Relaxed structures: HfTiSn2S8

One point defect at a time was put into HfTiSn2S8: S vacancy (site 2 of 8); S vacancy (site 4 of 8); S-on-Sn antisite (site 2 of 2). The perfect cell has 36 atoms. Its lattice was held, and the atoms relaxed.

A neutral S vacancy (site 2 of 8) in HfTiSn2S8 (P3m1), 36-atom cell, relaxed in PBE+D3(BJ) (GPAW):
35
Lattice="5.3752 -3.1034 0 5.3752 3.1034 0 0 0 22.8965" pbc="T T T"
Ti 3.414 -0.114 0.077
S 5.24 -1.107 1.334
S 3.454 1.983 1.335
S 7.023 1.984 1.374
S 6.883 -1.86 4.047
S 8.993 0.692 4.047
Sn 3.837 0.153 4.937
Sn 5.415 -2.876 5.813
Sn 7.379 -0.07 5.813
S 2.06 -0.874 6.787
S 5.428 -0.831 7.16
S 3.781 2.022 7.16
S 3.687 -2.001 9.96
S 1.899 1.095 9.96
S 5.49 1.104 9.967
Sn 5.479 -3.04 11.469
Sn 3.683 0.061 11.466
Sn 7.271 0.063 11.469
S 1.89 -0.975 12.976
S 5.472 -0.974 12.971
S 9.056 -0.976 12.971
S 1.749 1.009 15.838
S 5.333 1.009 15.838
S 8.916 1.008 15.838
Hf 3.539 -0.027 17.306
Hf 7.122 -0.027 17.307
Hf 5.331 3.076 17.307
S 5.33 -1.062 18.776
S 3.539 2.041 18.776
S 7.122 2.042 18.776
S 1.663 0.948 21.569
S 5.247 0.958 21.562
S 8.822 0.962 21.57
Ti 7.002 -0.114 22.861
Ti 5.209 2.99 22.868

A neutral S vacancy (site 4 of 8) in HfTiSn2S8 (P3m1), 36-atom cell, relaxed in PBE+D3(BJ) (GPAW):
35
Lattice="5.3752 -3.1034 0 5.3752 3.1034 0 0 0 22.8965" pbc="T T T"
Ti 3.538 -0.015 0.001
Ti 7.122 -0.015 0.001
Ti 10.706 -0.015 0.001
S 5.357 -1.034 1.34
S 8.941 -1.034 1.34
S 7.15 2.07 1.34
S 6.999 -2.143 4.126
S 8.801 0.942 4.126
S 5.236 0.965 4.116
Sn 3.424 -0.081 5.599
Sn 7.004 -0.079 5.64
Sn 10.591 -0.086 5.64
S 5.193 -1.099 7.128
S 3.427 1.959 7.128
S 7.008 1.988 7.148
S 6.847 -1.874 9.945
S 8.958 0.676 9.945
Sn 3.806 0.139 10.841
Sn 5.383 -2.889 11.712
Sn 7.347 -0.084 11.712
S 2.028 -0.887 12.688
S 5.399 -0.847 13.059
S 3.749 2.012 13.059
S 3.659 -2.016 15.843
S 7.241 -2.014 15.843
S 5.458 1.093 15.848
Hf 5.451 -3.047 17.317
Hf 3.658 0.054 17.306
Hf 7.244 0.053 17.317
S 1.869 -0.979 18.784
S 5.448 -0.978 18.784
S 9.035 -0.983 18.784
S 7.153 -2.066 21.564
S 5.362 1.037 21.564
S 8.945 1.037 21.564

A neutral S-on-Sn antisite (site 2 of 2) in HfTiSn2S8 (P3m1), 36-atom cell, relaxed in PBE+D3(BJ) (GPAW):
{"group": "P31m", "cell": {"a": 6.207, "c": 22.896}, "sites": [["Hf", "1a", 0, 0, 0.754], ["Hf", "2b", "1/3", "2/3", 0.7544], ["S", "1a", 0, 0, 0.501], ["S", "3c", 0, 0.3164, 0.5647], ["S", "3c", 0, 0.3328, 0.8184], ["S", "3c", 0, 0.3334, 0.0576], ["S", "3c", 0, 0.335, 0.3114], ["S", "3c", 0, 0.666, 0.69], ["S", "3c", 0, 0.6667, 0.9408], ["S", "3c", 0, 0.6678, 0.1798], ["S", "3c", 0, 0.6843, 0.4373], ["Sn", "1a", 0, 0, 0.2462], ["Sn", "2b", "1/3", "2/3", 0.2453], ["Sn", "2b", "1/3", "2/3", 0.501], ["Ti", "1a", 0, 0, 0.9992], ["Ti", "2b", "1/3", "2/3", 0.9991]]}
